Monoclinic Pd2Ag5 from first principles

The starting structure is a calculated one from the Alexandria database (agm003288396).

How was it computed?
Our DFT code relaxed the cell in r2SCAN, with our DFT code's soft PAW datasets, plane waves to 500 eV, Gaussian smearing of 0.1 eV. That geometry also served for the hybrid HSE06 (our DFT code). A copy was also relaxed with PBEsol (our DFT code) and the machine-learned potential PET-OMat-S.

Computing times, on virtual CPUs of a shared Intel Xeon server
Method | k-points | One run
r2SCAN (our DFT code) | 7×7×5 | 2.9 min on 2 CPUs
r2SCAN (VASP) | 7×7×5 | not given
PBEsol (our DFT code) | 7×7×5 | 2 min on 2 CPUs
v2-sregTM (VASP) | 7×7×5 | not given
r2SCAN+SOC (our DFT code) | 7×7×5 | 2.1 min on 8 CPUs
HSE06 (our DFT code) | 7×7×5 | 1.9 min on 16 CPUs
PET-OMat-S | n/a | under 1 s on 1 CPU
One run is the wall time to compute the 14-atom cell from scratch, at fixed geometry with those k-points, plus any analysis of its bands, orbitals and charges, which differs between methods.

HSE06 tends to make a metal's bands too wide and its moments too large, so a GGA is often nearer to measurement. The density of states is a broadened average over interpolated bands, and can be 20% or more from the value at the Fermi level itself.

What does the calculation predict?
Property | r2SCAN | HSE06 | PBEsol | PET-OMat-S
Formation energy (eV/atom) | −0.065 | n/a | −0.038 | −0.056
Volume per atom (Å³) | 16.54 | n/a | 15.99 | 17.02
Bulk modulus (GPa) | n/a | n/a | 140 | 106
Density of states within 0.4 eV of E_F (states/eV per atom) | 0.27 | 0.22 | 0.30 | n/a
Shear modulus (GPa) | n/a | n/a | 43 | 33
Debye temperature from elasticity (K) | n/a | n/a | 261 | 232
Highest phonon at Γ (cm⁻¹) | n/a | n/a | 192 | 173

It has no band gap in r2SCAN. It has none in HSE06 either.

What is known of its stability?
At 0 K, PBEsol finds no imaginary vibration at the zone centre.

Where are the atoms?
data_Pd2Ag5
_symmetry_space_group_name_H-M 'C2/c'
_symmetry_Int_Tables_number 15
_cell_length_a 12.701
_cell_length_b 4.923
_cell_length_c 7.414
_cell_angle_alpha 90
_cell_angle_beta 92.65
_cell_angle_gamma 90
loop_
_atom_site_label
_atom_site_fract_x
_atom_site_fract_y
_atom_site_fract_z
Pd1 0.071 0.1688 0.1077
Ag1 0 0.6724 0.25
Ag2 0.1402 0.33 0.4633
Ag3 0.2857 0.3347 0.1777